Crystal record: Ta6FeAlGa (P-6)

Ta6FeAlGa was derived from Zr6FeAl2 (P-62m) by replacing Zr by Ta, then replacing 50% of the Al by Ga in an ordered pattern.

How was it computed?
We optimised the atoms and lattice with plane-wave r2SCAN in VASP, keeping the symmetry. We then ran AM05 (VASP) on the result. For comparison we relaxed it with PBEsol (GPAW) and the machine-learned potential SevenNet-l3i5.

Computing times, on virtual CPUs of a shared AMD EPYC server
Method | k-points | One run
r2SCAN (VASP) | 5×5×9 | not given
r2SCAN (GPAW) | 5×5×9 | 9.4 min on 8 CPUs
PBEsol (GPAW) | 5×5×9 | 2.6 min on 2 CPUs
AM05 (VASP) | 5×5×9 | not given
LAK (VASP) | 5×5×9 | not given
MS-B86bl (VASP) | 5×5×9 | not given
SevenNet-l3i5 | n/a | under 1 s on 1 CPU
PBEsol+DMFT (w2dynamics) | 12×6×6 | not given
One run is the wall time to compute the 9-atom cell from scratch, at fixed geometry with those k-points, plus any analysis of its bands, orbitals and charges, which differs between methods. DMFT's k-points and times are for primitive cells, which can have fewer atoms, and one run covers its bands and all the iterations of its loop.

The properties listed below are for a state with no moment on Fe. The density of states is a broadened average over interpolated bands, and can be 20% or more from the value at the Fermi level itself. The k-mesh alone can make changes of about 3% in the density of states, so its trend here is hardly resolved.

Where are the atoms?
The crystal is hexagonal (P-6). Its primitive cell in extended XYZ format, in Å:
9
Lattice="7.2536 0 0 -3.6268 6.2818 0 0 0 3.2691" pbc="T T T"
Ga 0 4.188 1.635
Al 3.627 2.094 1.635
Fe 0 0 0
Ta -0.683 6.27 0
Ta 2.145 3.738 0
Ta -1.462 2.555 0
Ta 1.793 6.277 1.635
Ta 0.913 1.59 1.635
Ta -2.706 4.696 1.635

What does the calculation predict?
Method | Formation energy (eV/atom) | Volume per atom (Å³) | Bulk modulus (GPa) | Density of states within 0.4 eV of E_F (states/eV per atom)
r2SCAN | −0.170 | 16.55 | n/a | 0.58
PBEsol | −0.188 | 16.37 | n/a | 0.65
SevenNet-l3i5 | −0.200 | 17.09 | 162 | n/a
AM05 | n/a | n/a | n/a | 0.64

It has no band gap in r2SCAN, and the states at the Fermi level are mainly Ta d and Fe d. Dynamical mean-field theory (PBEsol+DMFT in w2dynamics; U = 6.6 eV and J = 0.82 eV on Fe d) describes the paramagnet at 600 K. Such results depend on U and J. The paramagnet is a Fermi liquid. It has a mass enhancement of 1.0 and no large unscreened d moment.

What is known of its stability?
At 0 K, SevenNet-l3i5 finds a vibration that is very soft or unstable.